Relaxed structures: InSb

In InSb, a fraction x of the In atoms was replaced by Ga. Every composition used one cell of 16 atoms with 8 of these sites, and the atoms and the lattice relaxed.

InSb (F-43m), relaxed in MS2 (VASP):
{"group": "F-43m", "cell": {"a": 6.518}, "sites": [["In", "4a", 0, 0, 0], ["Sb", "4d", 0.25, 0.25, 0.75]]}

In5Ga3Sb8 (I-4m2), relaxed in PBEsol (our DFT code):
{"group": "I-4m2", "cell": {"a": 9.001, "c": 12.774}, "sites": [["Ga", "2c", 0, 0.5, 0.25], ["Ga", "4e", 0, 0, 0.2511], ["In", "2d", 0, 0.5, 0.75], ["In", "8g", 0.2496, 0.2496, 0.5], ["Sb", "8i", 0, 0.2404, 0.8703], ["Sb", "8i", 0, 0.2504, 0.3667]]}

In5Ga3Sb8 (I-4m2), relaxed in HSE06 (our DFT code):
{"group": "I-4m2", "cell": {"a": 9.029, "c": 12.77}, "sites": [["Ga", "2c", 0, 0.5, 0.25], ["Ga", "4e", 0, 0, 0.2496], ["In", "2d", 0, 0.5, 0.75], ["In", "8g", 0.2499, 0.2499, 0.5], ["Sb", "8i", 0, 0.2413, 0.8706], ["Sb", "8i", 0, 0.2498, 0.3669]]}

In3Ga5Sb8 (I-4m2), relaxed in PBEsol (our DFT code):
{"group": "I-4m2", "cell": {"a": 8.854, "c": 12.58}, "sites": [["Ga", "2d", 0, 0.5, 0.75], ["Ga", "8g", 0.2495, 0.2495, 0], ["In", "2c", 0, 0.5, 0.25], ["In", "4e", 0, 0, 0.2496], ["Sb", "8i", 0, 0.2498, 0.384], ["Sb", "8i", 0, 0.2582, 0.879]]}

In3Ga5Sb8 (I-4m2), relaxed in MS2 (VASP):
{"group": "I-4m2", "cell": {"a": 8.841, "c": 12.559}, "sites": [["Ga", "2d", 0, 0.5, 0.75], ["Ga", "8g", 0.2499, 0.2499, 0], ["In", "2c", 0, 0.5, 0.25], ["In", "4e", 0, 0, 0.2493], ["Sb", "8i", 0, 0.2496, 0.3838], ["Sb", "8i", 0, 0.2585, 0.8792]]}

In3Ga5Sb8 (I-4m2), relaxed in HSE06 (our DFT code):
{"group": "I-4m2", "cell": {"a": 8.89, "c": 12.592}, "sites": [["Ga", "2d", 0, 0.5, 0.75], ["Ga", "8g", 0.25, 0.25, 0.5], ["In", "2c", 0, 0.5, 0.25], ["In", "4e", 0, 0, 0.2499], ["Sb", "8i", 0, 0.25, 0.3834], ["Sb", "8i", 0, 0.2577, 0.8788]]}

In3Ga5Sb8 (I-4m2), relaxed in LDA (CP2K):
{"group": "I-4m2", "cell": {"a": 8.777, "c": 12.472}, "sites": [["Ga", "2d", 0, 0.5, 0.75], ["Ga", "8g", 0.2495, 0.2495, 0], ["In", "2c", 0, 0.5, 0.25], ["In", "4e", 0, 0, 0.2495], ["Sb", "8i", 0, 0.2498, 0.3839], ["Sb", "8i", 0, 0.2582, 0.879]]}

InGa7Sb8 (F-43m), relaxed in PBEsol (our DFT code):
{"group": "F-43m", "cell": {"a": 12.337}, "sites": [["Ga", "4c", 0.25, 0.25, 0.25], ["Ga", "24f", 0, 0, 0.2503], ["In", "4d", 0.25, 0.25, 0.75], ["Sb", "16e", 0.1207, 0.1207, 0.8793], ["Sb", "16e", 0.1251, 0.1251, 0.3749]]}

InGa7Sb8 (F-43m), relaxed in HSE06 (our DFT code):
{"group": "F-43m", "cell": {"a": 12.386}, "sites": [["Ga", "4c", 0.25, 0.25, 0.25], ["Ga", "24f", 0, 0, 0.2501], ["In", "4d", 0.25, 0.25, 0.75], ["Sb", "16e", 0.1209, 0.1209, 0.8791], ["Sb", "16e", 0.125, 0.125, 0.375]]}

GaSb (F-43m), relaxed in MS2 (VASP):
{"group": "F-43m", "cell": {"a": 6.114}, "sites": [["Ga", "4a", 0, 0, 0], ["Sb", "4d", 0.25, 0.25, 0.75]]}
